Relaxed structures: MgCO3

In MgCO3, every C atom was replaced by Si or Ge. Each began in the structure of MgCO3, and the atoms and the lattice relaxed within its symmetry.

MgCO3 (R-3c), relaxed in PBEsol+D3(BJ) (SIESTA):
{"group": "R-3c", "cell": {"a": 4.654, "c": 14.705}, "sites": [["C", "6a", 0, 0, 0.25], ["Mg", "6b", 0, 0, 0], ["O", "18e", 0, 0.2789, 0.75]]}

MgSiO3 (R-3c), relaxed in r2SCAN (VASP):
{"group": "R-3c", "cell": {"a": 4.982, "c": 14.56}, "sites": [["Mg", "6b", 0, 0, 0], ["O", "18e", 0, 0.3172, 0.75], ["Si", "6a", 0, 0, 0.25]]}

MgSiO3 (R-3c), relaxed in LDA (GPAW):
{"group": "R-3c", "cell": {"a": 4.957, "c": 14.242}, "sites": [["Mg", "6b", 0, 0, 0], ["O", "18e", 0, 0.3208, 0.25], ["Si", "6a", 0, 0, 0.25]]}

MgSiO3 (R-3c), relaxed in PBEsol+D3(BJ) (SIESTA):
{"group": "R-3c", "cell": {"a": 4.991, "c": 14.178}, "sites": [["Mg", "6b", 0, 0, 0], ["O", "18e", 0, 0.3201, 0.75], ["Si", "6a", 0, 0, 0.25]]}

MgGeO3 (R-3c), relaxed in r2SCAN (VASP):
{"group": "R-3c", "cell": {"a": 5.117, "c": 14.325}, "sites": [["Ge", "6a", 0, 0, 0.25], ["Mg", "6b", 0, 0, 0], ["O", "18e", 0, 0.335, 0.75]]}

MgGeO3 (R-3c), relaxed in LDA (GPAW):
{"group": "R-3c", "cell": {"a": 5.094, "c": 13.983}, "sites": [["Ge", "6a", 0, 0, 0.25], ["Mg", "6b", 0, 0, 0], ["O", "18e", 0, 0.3388, 0.75]]}

MgGeO3 (R-3c), relaxed in PBEsol+D3(BJ) (SIESTA):
{"group": "R-3c", "cell": {"a": 5.141, "c": 13.953}, "sites": [["Ge", "6a", 0, 0, 0.25], ["Mg", "6b", 0, 0, 0], ["O", "18e", 0, 0.3382, 0.75]]}
